Relaxed structures: Hg3ZnSTe3

In Hg3ZnSTe3, every Zn atom was replaced by Be or Mg. Each began in the structure of Hg3ZnSTe3, and the atoms and the lattice relaxed within its symmetry.

Hg3ZnSTe3 (R3m), relaxed in PBEsol (VASP):
{"group": "R3m", "cell": {"a": 4.418, "c": 43.383}, "sites": [["Hg", "3a", 0, 0, 0.0057], ["Hg", "3a", 0, 0, 0.2483], ["Hg", "3a", 0, 0, 0.7464], ["S", "3a", 0, 0, 0.6881], ["Te", "3a", 0, 0, 0.1839], ["Te", "3a", 0, 0, 0.4384], ["Te", "3a", 0, 0, 0.9405], ["Zn", "3a", 0, 0, 0.4988]]}

Hg3ZnSTe3 (R3m), relaxed in SG4 (VASP):
{"group": "R3m", "cell": {"a": 4.415, "c": 43.363}, "sites": [["Hg", "3a", 0, 0, 0.2537], ["Hg", "3a", 0, 0, 0.7518], ["Hg", "3a", 0, 0, 0.9944], ["S", "3a", 0, 0, 0.3119], ["Te", "3a", 0, 0, 0.0595], ["Te", "3a", 0, 0, 0.5616], ["Te", "3a", 0, 0, 0.8162], ["Zn", "3a", 0, 0, 0.5011]]}

Hg3ZnSTe3 (R3m), relaxed in LDA (SIESTA):
{"group": "R3m", "cell": {"a": 4.343, "c": 42.482}, "sites": [["Hg", "3a", 0, 0, 0.254], ["Hg", "3a", 0, 0, 0.751], ["Hg", "3a", 0, 0, 0.9938], ["S", "3a", 0, 0, 0.3125], ["Te", "3a", 0, 0, 0.0592], ["Te", "3a", 0, 0, 0.5622], ["Te", "3a", 0, 0, 0.8158], ["Zn", "3a", 0, 0, 0.5014]]}

Hg3BeSTe3 (R3m), relaxed in PBEsol (VASP):
{"group": "R3m", "cell": {"a": 4.329, "c": 42.933}, "sites": [["Be", "3a", 0, 0, 0.5015], ["Hg", "3a", 0, 0, 0.2519], ["Hg", "3a", 0, 0, 0.7548], ["Hg", "3a", 0, 0, 0.9945], ["S", "3a", 0, 0, 0.3102], ["Te", "3a", 0, 0, 0.06], ["Te", "3a", 0, 0, 0.5576], ["Te", "3a", 0, 0, 0.8195]]}

Hg3MgSTe3 (R3m), relaxed in PBEsol (VASP):
{"group": "R3m", "cell": {"a": 4.49, "c": 43.905}, "sites": [["Hg", "3a", 0, 0, 0.2553], ["Hg", "3a", 0, 0, 0.7491], ["Hg", "3a", 0, 0, 0.9943], ["Mg", "3a", 0, 0, 0.5014], ["S", "3a", 0, 0, 0.3132], ["Te", "3a", 0, 0, 0.0588], ["Te", "3a", 0, 0, 0.5649], ["Te", "3a", 0, 0, 0.8131]]}

Hg3MgSTe3 (R3m), relaxed in SG4 (VASP):
{"group": "R3m", "cell": {"a": 4.486, "c": 43.886}, "sites": [["Hg", "3a", 0, 0, 0.2553], ["Hg", "3a", 0, 0, 0.7491], ["Hg", "3a", 0, 0, 0.9943], ["Mg", "3a", 0, 0, 0.5014], ["S", "3a", 0, 0, 0.3132], ["Te", "3a", 0, 0, 0.0588], ["Te", "3a", 0, 0, 0.5648], ["Te", "3a", 0, 0, 0.8131]]}

Hg3MgSTe3 (R3m), relaxed in LDA (SIESTA):
{"group": "R3m", "cell": {"a": 4.409, "c": 43.06}, "sites": [["Hg", "3a", 0, 0, 0.2558], ["Hg", "3a", 0, 0, 0.7484], ["Hg", "3a", 0, 0, 0.9934], ["Mg", "3a", 0, 0, 0.502], ["S", "3a", 0, 0, 0.3138], ["Te", "3a", 0, 0, 0.0582], ["Te", "3a", 0, 0, 0.5659], ["Te", "3a", 0, 0, 0.8124]]}
